Computed properties of Zr3TiS4Se4 (Cm)

Zr3TiS4Se4 was modelled from ZrSSe (Cmc21) by replacing 25% of the Zr by Ti in an ordered pattern.

r2SCAN+D3(BJ): meta-GGA DFT (our DFT code), gave the structure
G0W0@PBEsol: many-body GW (VASP), at the r2SCAN+D3(BJ) geometry

Computing times, on virtual CPUs of a shared AMD EPYC server
Method | k-points | One run
r2SCAN+D3(BJ) (our DFT code) | 8×8×8 | 2.3 min on 4 CPUs
r2SCAN+D3(BJ) (VASP) | 8×8×8 | not given
r2SCAN+D3(BJ)-ATM (our DFT code) | 8×8×8 | 2.4 min on 2 CPUs
HSE06+D3(BJ) (our DFT code) | 5×5×5 | 50 s on 8 CPUs
HISS (our DFT code) | 5×5×5 | 58 s on 8 CPUs
G0W0@PBEsol (VASP) | 4×4×4 | not given
PBEsol+DMFT (w2dynamics) | 10×6×10 | not given
One run is the wall time to compute the 12-atom cell from scratch, at fixed geometry with those k-points, plus any analysis of its bands, orbitals and charges, which differs between methods. DMFT's k-points and times are for primitive cells, which can have fewer atoms, and one run covers its bands and all the iterations of its loop.

The G0W0@PBEsol gap is rough, as its basis and k-mesh aren't fully converged. The formation energy's elemental references include the S8 molecule.

{"space_group": "Cm (No. 8)", "abc_angstrom": [25.011, 3.671, 6.356], "angles": [90, 104.63, 90], "sites": [["S", "2a", 0.1918, 0, 0.5252], ["S", "2a", 0.6917, 0, 0.025], ["S", "2a", 0.9437, 0, 0.5955], ["S", "2a", 0.4462, 0, 0.1287], ["Se", "2a", 0.3179, 0, 0.317], ["Se", "2a", 0.8181, 0, 0.8176], ["Se", "2a", 0.5644, 0, 0.5551], ["Se", "2a", 0.0652, 0, 0.0754], ["Ti", "2a", 0.0007, 0, 0.3336], ["Zr", "2a", 0.4983, 0, 0.8322], ["Zr", "2a", 0.2501, 0, 0.9164], ["Zr", "2a", 0.7501, 0, 0.4164]]}

At 0 K, rVV10 in our DFT code finds it unstable, with imaginary vibration at the zone centre (down to 78i cm⁻¹).

Property | Method and value
Band gap (eV) | r2SCAN+D3(BJ) gives 0.51, G0W0@PBEsol gives 1.03
Formation energy (eV/atom) | r2SCAN+D3(BJ) gives −1.638
Volume per atom (Å³) | r2SCAN+D3(BJ) gives 23.53
Harmonic-mean hole mass (m_e) | r2SCAN+D3(BJ) gives 0.29

In r2SCAN+D3(BJ) the gap is nearly direct in this ordered cell; the valence edge is mainly Se p and S p; the conduction edge is mainly Ti d. The hybrid HISS in our DFT code disagrees on the band gap, giving 1.32 eV. rVV10 in our DFT code disagrees on the band gap, giving 0.24 eV. The tight-binding model GFN1-xTB has no result, as it relaxes the crystal to another structure. Dynamical mean-field theory (PBEsol+DMFT in w2dynamics; U = 3.7 eV and J = 0.57 eV on Ti d; a static U of 3 eV on S p and 3 eV on Se p) describes the paramagnet at 600 K. Such results depend on U and J, and a gap is typically 0.6 eV off. The paramagnet is an insulator, whose states are 4% Ti d just below the gap and 56% just above. It has a gap of about 0.4 eV and no large unscreened d moment.